Relaxed structures: Cr4OS3Br4

In Cr4OS3Br4, every Br atom was replaced by Cl or I. Each began in the structure of Cr4OS3Br4, and the atoms and the lattice relaxed within its symmetry.

Cr4OS3Cl4 (Pmm2), held on the lattice of Cr4OS3Br4, spin-polarized, relaxed in rev-vdW-DF2 (VASP):
{"group": "Pmm2", "cell": {"a": 3.442, "b": 4.588, "c": 16.07}, "sites": [["Cl", "1a", 0, 0, 0.3334], ["Cl", "1a", 0, 0, 0.8444], ["Cl", "1d", 0.5, 0.5, 0.1592], ["Cl", "1d", 0.5, 0.5, 0.6696], ["Cr", "1b", 0, 0.5, 0.0574], ["Cr", "1b", 0, 0.5, 0.5679], ["Cr", "1c", 0.5, 0, 0.4349], ["Cr", "1c", 0.5, 0, 0.9472], ["O", "1a", 0, 0, 0.0225], ["S", "1a", 0, 0, 0.5373], ["S", "1d", 0.5, 0.5, 0.4656], ["S", "1d", 0.5, 0.5, 0.9605]]}
